Relaxed structures: Ga5Al3As8

A uniaxial stress strained Ga5Al3As8 along [11-20]. Positive strain is tensile. Indices refer to the conventional cell of the ordered crystal (R3m). On the cubic axes of the simpler crystal in which Al and Ga aren't told apart, [11-20] is of the type <110>. The atoms and the rest of the lattice relaxed, so that the only stress is the imposed one.

Ga5Al3As8 (R3m), relaxed in r2SCAN (VASP):
{"group": "R3m", "cell": {"a": 4.011, "c": 78.55}, "sites": [["Al", "3a", 0, 0, 0.0001], ["Al", "3a", 0, 0, 0.5001], ["Al", "3a", 0, 0, 0.7501], ["As", "3a", 0, 0, 0.0937], ["As", "3a", 0, 0, 0.2188], ["As", "3a", 0, 0, 0.3436], ["As", "3a", 0, 0, 0.4688], ["As", "3a", 0, 0, 0.5937], ["As", "3a", 0, 0, 0.7188], ["As", "3a", 0, 0, 0.8437], ["As", "3a", 0, 0, 0.9688], ["Ga", "3a", 0, 0, 0.1249], ["Ga", "3a", 0, 0, 0.25], ["Ga", "3a", 0, 0, 0.3749], ["Ga", "3a", 0, 0, 0.6249], ["Ga", "3a", 0, 0, 0.875]]}

Ga5Al3As8 (R3m), relaxed in PBEsol (VASP):
{"group": "R3m", "cell": {"a": 4.01, "c": 78.513}, "sites": [["Al", "3a", 0, 0, 0.2499], ["Al", "3a", 0, 0, 0.4999], ["Al", "3a", 0, 0, 0], ["As", "3a", 0, 0, 0.0313], ["As", "3a", 0, 0, 0.1562], ["As", "3a", 0, 0, 0.2813], ["As", "3a", 0, 0, 0.4063], ["As", "3a", 0, 0, 0.5312], ["As", "3a", 0, 0, 0.6563], ["As", "3a", 0, 0, 0.7812], ["As", "3a", 0, 0, 0.9063], ["Ga", "3a", 0, 0, 0.1249], ["Ga", "3a", 0, 0, 0.3751], ["Ga", "3a", 0, 0, 0.6251], ["Ga", "3a", 0, 0, 0.75], ["Ga", "3a", 0, 0, 0.875]]}

Ga5Al3As8 (R3m), -1% uniaxial strain along [11-20], relaxed in r2SCAN (VASP):
{"group": "Cm", "cell": {"a": 6.967, "b": 3.971, "c": 26.337, "beta": 95.28}, "sites": [["Al", "2a", 0.2494, 0, 0.7499], ["Al", "2a", 0.4994, 0.5, 0.9999], ["Al", "2a", 0.4995, 0, 0.4998], ["As", "2a", 0.0316, 0, 0.0937], ["As", "2a", 0.0316, 0.5, 0.5935], ["As", "2a", 0.1567, 0.5, 0.969], ["As", "2a", 0.1569, 0, 0.4687], ["As", "2a", 0.2815, 0, 0.8436], ["As", "2a", 0.2818, 0.5, 0.3436], ["As", "2a", 0.4066, 0, 0.2187], ["As", "2a", 0.4068, 0.5, 0.7189], ["Ga", "2a", 0.1246, 0.5, 0.8753], ["Ga", "2a", 0.1248, 0, 0.375], ["Ga", "2a", 0.2495, 0.5, 0.25], ["Ga", "2a", 0.3746, 0, 0.1253], ["Ga", "2a", 0.3746, 0.5, 0.6252]]}

Ga5Al3As8 (R3m), -1% uniaxial strain along [11-20], relaxed in PBEsol (VASP):
{"group": "Cm", "cell": {"a": 6.967, "b": 3.97, "c": 26.327, "beta": 95.29}, "sites": [["Al", "2a", 0.2494, 0, 0.7499], ["Al", "2a", 0.4994, 0, 0.4997], ["Al", "2a", 0.4995, 0.5, 0.0001], ["As", "2a", 0.0316, 0.5, 0.5936], ["As", "2a", 0.0317, 0, 0.094], ["As", "2a", 0.1567, 0, 0.4685], ["As", "2a", 0.1568, 0.5, 0.9689], ["As", "2a", 0.2817, 0, 0.8438], ["As", "2a", 0.2817, 0.5, 0.3435], ["As", "2a", 0.4067, 0, 0.2188], ["As", "2a", 0.4068, 0.5, 0.7187], ["Ga", "2a", 0.1245, 0, 0.3748], ["Ga", "2a", 0.1246, 0.5, 0.8753], ["Ga", "2a", 0.2495, 0.5, 0.25], ["Ga", "2a", 0.3746, 0.5, 0.6251], ["Ga", "2a", 0.3746, 0, 0.1254]]}

Ga5Al3As8 (R3m), -0.5% uniaxial strain along [11-20], relaxed in r2SCAN (VASP):
{"group": "Cm", "cell": {"a": 6.957, "b": 3.991, "c": 26.311, "beta": 95.17}, "sites": [["Al", "2a", 0.2497, 0, 0.7498], ["Al", "2a", 0.4996, 0.5, 0.9999], ["Al", "2a", 0.4997, 0, 0.4997], ["As", "2a", 0.0314, 0, 0.0937], ["As", "2a", 0.0314, 0.5, 0.5935], ["As", "2a", 0.1565, 0.5, 0.969], ["As", "2a", 0.1566, 0, 0.4688], ["As", "2a", 0.2813, 0, 0.8436], ["As", "2a", 0.2816, 0.5, 0.3436], ["As", "2a", 0.4064, 0, 0.2188], ["As", "2a", 0.4066, 0.5, 0.7189], ["Ga", "2a", 0.1248, 0.5, 0.8753], ["Ga", "2a", 0.1249, 0, 0.3749], ["Ga", "2a", 0.2497, 0.5, 0.25], ["Ga", "2a", 0.3748, 0, 0.1253], ["Ga", "2a", 0.3749, 0.5, 0.6252]]}

Ga5Al3As8 (R3m), -0.5% uniaxial strain along [11-20], relaxed in PBEsol (VASP):
{"group": "Cm", "cell": {"a": 6.957, "b": 3.99, "c": 26.3, "beta": 95.17}, "sites": [["Al", "2a", 0.2497, 0, 0.7499], ["Al", "2a", 0.4996, 0, 0.4997], ["Al", "2a", 0.4997, 0.5, 0], ["As", "2a", 0.0314, 0.5, 0.5936], ["As", "2a", 0.0315, 0, 0.094], ["As", "2a", 0.1565, 0, 0.4685], ["As", "2a", 0.1566, 0.5, 0.9689], ["As", "2a", 0.2815, 0, 0.8438], ["As", "2a", 0.2815, 0.5, 0.3436], ["As", "2a", 0.4065, 0.5, 0.7187], ["As", "2a", 0.4065, 0, 0.2189], ["Ga", "2a", 0.1247, 0, 0.3748], ["Ga", "2a", 0.1248, 0.5, 0.8752], ["Ga", "2a", 0.2498, 0.5, 0.25], ["Ga", "2a", 0.3748, 0.5, 0.6251], ["Ga", "2a", 0.3749, 0, 0.1254]]}

Ga5Al3As8 (R3m), +0.5% uniaxial strain along [11-20], relaxed in r2SCAN (VASP):
{"group": "Cm", "cell": {"a": 6.937, "b": 4.031, "c": 26.26, "beta": 94.93}, "sites": [["Al", "2a", 0.2497, 0.5, 0.2503], ["Al", "2a", 0.4998, 0.5, 0.0002], ["Al", "2a", 0.4998, 0, 0.5004], ["As", "2a", 0.0938, 0, 0.281], ["As", "2a", 0.0942, 0.5, 0.7811], ["As", "2a", 0.2189, 0.5, 0.1563], ["As", "2a", 0.2191, 0, 0.6563], ["As", "2a", 0.3438, 0, 0.0309], ["As", "2a", 0.3439, 0.5, 0.5311], ["As", "2a", 0.4689, 0, 0.4064], ["As", "2a", 0.469, 0.5, 0.9062], ["Ga", "2a", 0.1247, 0, 0.3749], ["Ga", "2a", 0.1248, 0.5, 0.8748], ["Ga", "2a", 0.2501, 0, 0.7501], ["Ga", "2a", 0.3747, 0, 0.1248], ["Ga", "2a", 0.3749, 0.5, 0.6251]]}

Ga5Al3As8 (R3m), +0.5% uniaxial strain along [11-20], relaxed in PBEsol (VASP):
{"group": "Cm", "cell": {"a": 6.935, "b": 4.03, "c": 26.246, "beta": 94.93}, "sites": [["Al", "2a", 0.2498, 0.5, 0.2502], ["Al", "2a", 0.4997, 0.5, 0.0001], ["Al", "2a", 0.4999, 0, 0.5004], ["As", "2a", 0.0939, 0.5, 0.781], ["As", "2a", 0.094, 0, 0.2812], ["As", "2a", 0.2189, 0.5, 0.1561], ["As", "2a", 0.2191, 0, 0.6564], ["As", "2a", 0.3439, 0, 0.031], ["As", "2a", 0.3441, 0.5, 0.5313], ["As", "2a", 0.4688, 0.5, 0.9059], ["As", "2a", 0.469, 0, 0.4063], ["Ga", "2a", 0.1247, 0.5, 0.8747], ["Ga", "2a", 0.1248, 0, 0.375], ["Ga", "2a", 0.2498, 0, 0.7501], ["Ga", "2a", 0.3747, 0, 0.1249], ["Ga", "2a", 0.3749, 0.5, 0.6253]]}

Ga5Al3As8 (R3m), +1% uniaxial strain along [11-20], relaxed in r2SCAN (VASP):
{"group": "Cm", "cell": {"a": 6.926, "b": 4.051, "c": 26.234, "beta": 94.81}, "sites": [["Al", "2a", 0.2494, 0.5, 0.2503], ["Al", "2a", 0.4994, 0.5, 0.0003], ["Al", "2a", 0.4996, 0, 0.5004], ["As", "2a", 0.094, 0, 0.2809], ["As", "2a", 0.0944, 0.5, 0.7811], ["As", "2a", 0.2191, 0.5, 0.1563], ["As", "2a", 0.2194, 0, 0.6563], ["As", "2a", 0.344, 0, 0.0308], ["As", "2a", 0.3442, 0.5, 0.531], ["As", "2a", 0.4691, 0.5, 0.9062], ["As", "2a", 0.4692, 0, 0.4064], ["Ga", "2a", 0.1245, 0.5, 0.8749], ["Ga", "2a", 0.1245, 0, 0.3749], ["Ga", "2a", 0.2499, 0, 0.7502], ["Ga", "2a", 0.3745, 0, 0.1249], ["Ga", "2a", 0.3748, 0.5, 0.6252]]}

Ga5Al3As8 (R3m), +1% uniaxial strain along [11-20], relaxed in PBEsol (VASP):
{"group": "Cm", "cell": {"a": 6.924, "b": 4.05, "c": 26.219, "beta": 94.81}, "sites": [["Al", "2a", 0.2496, 0.5, 0.2503], ["Al", "2a", 0.4995, 0.5, 0.0001], ["Al", "2a", 0.4997, 0, 0.5004], ["As", "2a", 0.0941, 0.5, 0.781], ["As", "2a", 0.0942, 0, 0.2811], ["As", "2a", 0.2191, 0.5, 0.1561], ["As", "2a", 0.2193, 0, 0.6563], ["As", "2a", 0.3442, 0, 0.0309], ["As", "2a", 0.3443, 0.5, 0.5313], ["As", "2a", 0.469, 0.5, 0.9059], ["As", "2a", 0.4692, 0, 0.4063], ["Ga", "2a", 0.1244, 0.5, 0.8748], ["Ga", "2a", 0.1246, 0, 0.3751], ["Ga", "2a", 0.2496, 0, 0.7502], ["Ga", "2a", 0.3745, 0, 0.1249], ["Ga", "2a", 0.3747, 0.5, 0.6253]]}

Ga5Al3As8 (R3m), +1% uniaxial strain along [11-20], other dimensions held, relaxed in r2SCAN (VASP):
{"group": "Cm", "cell": {"a": 6.947, "b": 4.051, "c": 26.286, "beta": 95.05}, "sites": [["Al", "2a", 0.2494, 0.5, 0.2503], ["Al", "2a", 0.4995, 0, 0.5004], ["Al", "2a", 0.4995, 0.5, 0.0002], ["As", "2a", 0.0939, 0, 0.2809], ["As", "2a", 0.0944, 0.5, 0.7811], ["As", "2a", 0.2191, 0.5, 0.1563], ["As", "2a", 0.2193, 0, 0.6563], ["As", "2a", 0.344, 0, 0.0308], ["As", "2a", 0.344, 0.5, 0.5311], ["As", "2a", 0.4691, 0, 0.4064], ["As", "2a", 0.4693, 0.5, 0.9062], ["Ga", "2a", 0.1245, 0, 0.3749], ["Ga", "2a", 0.1247, 0.5, 0.8749], ["Ga", "2a", 0.25, 0, 0.7502], ["Ga", "2a", 0.3745, 0, 0.1248], ["Ga", "2a", 0.3747, 0.5, 0.6252]]}

Ga5Al3As8 (R3m), +1% uniaxial strain along [11-20], other dimensions held, relaxed in PBEsol (VASP):
{"group": "Cm", "cell": {"a": 6.946, "b": 4.05, "c": 26.273, "beta": 95.06}, "sites": [["Al", "2a", 0.2495, 0.5, 0.2503], ["Al", "2a", 0.4994, 0.5, 0.0001], ["Al", "2a", 0.4995, 0, 0.5004], ["As", "2a", 0.0941, 0, 0.2811], ["As", "2a", 0.0943, 0.5, 0.781], ["As", "2a", 0.2191, 0.5, 0.1561], ["As", "2a", 0.2193, 0, 0.6563], ["As", "2a", 0.3441, 0, 0.0309], ["As", "2a", 0.3442, 0.5, 0.5313], ["As", "2a", 0.4692, 0, 0.4063], ["As", "2a", 0.4693, 0.5, 0.9059], ["Ga", "2a", 0.1245, 0, 0.3751], ["Ga", "2a", 0.1247, 0.5, 0.8748], ["Ga", "2a", 0.2498, 0, 0.7501], ["Ga", "2a", 0.3745, 0, 0.1249], ["Ga", "2a", 0.3747, 0.5, 0.6253]]}
